Relaxed structures: YGa5Al

One point defect at a time was put into YGa5Al: Ga-on-Y antisite; Ga interstitial. The perfect cell has 28 atoms. Its lattice was held, and the atoms relaxed.

YGa5Al (P4/mmm), relaxed in PBEsol:
{"group": "P4/mmm", "cell": {"a": 4.431, "c": 6.769}, "sites": [["Al", "1b", 0, 0, 0.5], ["Ga", "1c", 0.5, 0.5, 0], ["Ga", "4i", 0, 0.5, 0.2959], ["Y", "1a", 0, 0, 0]]}

YGa5Al (P4/mmm), relaxed in r2SCAN+SOC:
{"group": "P4/mmm", "cell": {"a": 4.518, "c": 6.656}, "sites": [["Al", "1b", 0, 0, 0.5], ["Ga", "1c", 0.5, 0.5, 0], ["Ga", "4i", 0, 0.5, 0.2968], ["Y", "1a", 0, 0, 0]]}

A neutral Ga-on-Y antisite in YGa5Al (P4/mmm), 28-atom cell, relaxed in r2SCAN:
{"group": "I4/mmm", "cell": {"a": 9.038, "c": 13.305}, "sites": [["Al", "4d", 0, 0.5, 0.25], ["Al", "4e", 0, 0, 0.2562], ["Ga", "2a", 0, 0, 0], ["Ga", "8h", 0.2424, 0.2424, 0], ["Ga", "16n", 0, 0.2378, 0.1413], ["Ga", "16n", 0, 0.2514, 0.351], ["Y", "2b", 0, 0, 0.5], ["Y", "4c", 0, 0.5, 0]]}

A neutral Ga-on-Y antisite in YGa5Al (P4/mmm), 28-atom cell, relaxed in PBEsol:
{"group": "I4/mmm", "cell": {"a": 8.861, "c": 13.538}, "sites": [["Al", "4d", 0, 0.5, 0.25], ["Al", "4e", 0, 0, 0.2561], ["Ga", "2a", 0, 0, 0], ["Ga", "8h", 0.2446, 0.2446, 0], ["Ga", "16n", 0, 0.2394, 0.1414], ["Ga", "16n", 0, 0.2516, 0.3531], ["Y", "2b", 0, 0, 0.5], ["Y", "4c", 0, 0.5, 0]]}

A neutral Ga-on-Y antisite in YGa5Al (P4/mmm), 28-atom cell, relaxed in r2SCAN+SOC:
{"group": "I4/mmm", "cell": {"a": 9.036, "c": 13.311}, "sites": [["Al", "4d", 0, 0.5, 0.25], ["Al", "4e", 0, 0, 0.2563], ["Ga", "2a", 0, 0, 0], ["Ga", "8h", 0.2423, 0.2423, 0], ["Ga", "16n", 0, 0.2378, 0.1413], ["Ga", "16n", 0, 0.2515, 0.3511], ["Y", "2b", 0, 0, 0.5], ["Y", "4c", 0, 0.5, 0]]}

A neutral Ga interstitial in YGa5Al (P4/mmm), 28-atom cell, relaxed in r2SCAN:
{"group": "I4mm", "cell": {"a": 9.038, "c": 13.305}, "sites": [["Al", "8c", 0.242, 0.242, 0.5018], ["Ga", "2a", 0, 0, 0.2569], ["Ga", "2a", 0, 0, 0.6025], ["Ga", "2a", 0, 0, 0.7932], ["Ga", "4b", 0, 0.5, 0.2769], ["Ga", "8d", 0, 0.236, 0.0984], ["Ga", "8d", 0, 0.2414, 0.903], ["Ga", "8d", 0, 0.2558, 0.3959], ["Ga", "8d", 0, 0.3377, 0.5962], ["Y", "8c", 0.2451, 0.2451, 0.7463]]}

A neutral Ga interstitial in YGa5Al (P4/mmm), 28-atom cell, relaxed in PBEsol:
{"group": "I4mm", "cell": {"a": 8.861, "c": 13.538}, "sites": [["Al", "8c", 0.2386, 0.2386, 0.5031], ["Ga", "2a", 0, 0, 0.2602], ["Ga", "2a", 0, 0, 0.6011], ["Ga", "2a", 0, 0, 0.7926], ["Ga", "4b", 0, 0.5, 0.2778], ["Ga", "8d", 0, 0.2279, 0.0979], ["Ga", "8d", 0, 0.246, 0.9036], ["Ga", "8d", 0, 0.2521, 0.3936], ["Ga", "8d", 0, 0.341, 0.598], ["Y", "8c", 0.2435, 0.2435, 0.7445]]}

A neutral Ga interstitial in YGa5Al (P4/mmm), 28-atom cell, relaxed in r2SCAN+SOC:
{"group": "I4mm", "cell": {"a": 9.036, "c": 13.311}, "sites": [["Al", "8c", 0.2419, 0.2419, 0.5018], ["Ga", "2a", 0, 0, 0.2565], ["Ga", "2a", 0, 0, 0.6029], ["Ga", "2a", 0, 0, 0.7936], ["Ga", "4b", 0, 0.5, 0.2768], ["Ga", "8d", 0, 0.2361, 0.0983], ["Ga", "8d", 0, 0.2416, 0.9031], ["Ga", "8d", 0, 0.2556, 0.3958], ["Ga", "8d", 0, 0.3374, 0.5962], ["Y", "8c", 0.2449, 0.2449, 0.7463]]}
